Relaxed structures: MgO

Shear strain was applied to MgO between [1-100] and [11-20]. The strain is the decrease of the right angle between them, in hundredths of a radian. Only the atoms relaxed in the strained cells.

MgO (P63mc), +1.12% shear strain between [1-100] and [11-20], relaxed in PBEsol (VASP):
{"group": "P2_1", "cell": {"a": 3.285, "b": 5.016, "c": 3.301, "beta": 119.52}, "sites": [["Mg", "2a", 0.3333, 0.9963, 0.6678], ["O", "2a", 0.3333, 0.5991, 0.6684]]}

MgO (P63mc), +2.25% shear strain between [1-100] and [11-20], relaxed in PBEsol (VASP):
{"group": "P2_1", "cell": {"a": 3.269, "b": 5.016, "c": 3.301, "beta": 119.03}, "sites": [["Mg", "2a", 0.3333, 0.9963, 0.669], ["O", "2a", 0.3332, 0.5991, 0.6701]]}

MgO (P63mc), +3.38% shear strain between [1-100] and [11-20], relaxed in PBEsol (VASP):
{"group": "P2_1", "cell": {"a": 3.253, "b": 5.016, "c": 3.301, "beta": 118.54}, "sites": [["Mg", "2a", 0.3332, 0.9964, 0.6702], ["O", "2a", 0.3331, 0.599, 0.6718]]}
